Relaxed structures: Sn3PbSe4

In Sn3PbSe4, one Sn atom in 12 was replaced by Cu or In. All runs used one cell of 32 atoms, in which the atoms and the lattice relaxed.

Cu substituting for Sn in Sn3PbSe4 (Pm-3m), 1 in 12, relaxed in PBEsol:
{"group": "I4/mmm", "cell": {"a": 11.871, "c": 11.882}, "sites": [["Cu", "2a", 0, 0, 0], ["Pb", "8h", 0.2483, 0.2483, 0], ["Se", "4d", 0, 0.5, 0.25], ["Se", "4e", 0, 0, 0.2384], ["Se", "8f", 0.25, 0.25, 0.25], ["Se", "8i", 0, 0.2312, 0], ["Se", "8j", 0, 0.2503, 0.5], ["Sn", "2b", 0, 0, 0.5], ["Sn", "4c", 0, 0.5, 0], ["Sn", "16n", 0, 0.2473, 0.2471]]}

In substituting for Sn in Sn3PbSe4 (Pm-3m), 1 in 12, spin-polarized, relaxed in PBEsol:
{"group": "I4/mmm", "cell": {"a": 11.973, "c": 11.977}, "sites": [["In", "2a", 0, 0, 0], ["Pb", "8h", 0.2497, 0.2497, 0], ["Se", "4d", 0, 0.5, 0.25], ["Se", "4e", 0, 0, 0.2507], ["Se", "8f", 0.25, 0.25, 0.25], ["Se", "8i", 0, 0.2507, 0], ["Se", "8j", 0, 0.2499, 0.5], ["Sn", "2b", 0, 0, 0.5], ["Sn", "4c", 0, 0.5, 0], ["Sn", "16n", 0, 0.2496, 0.2497]]}
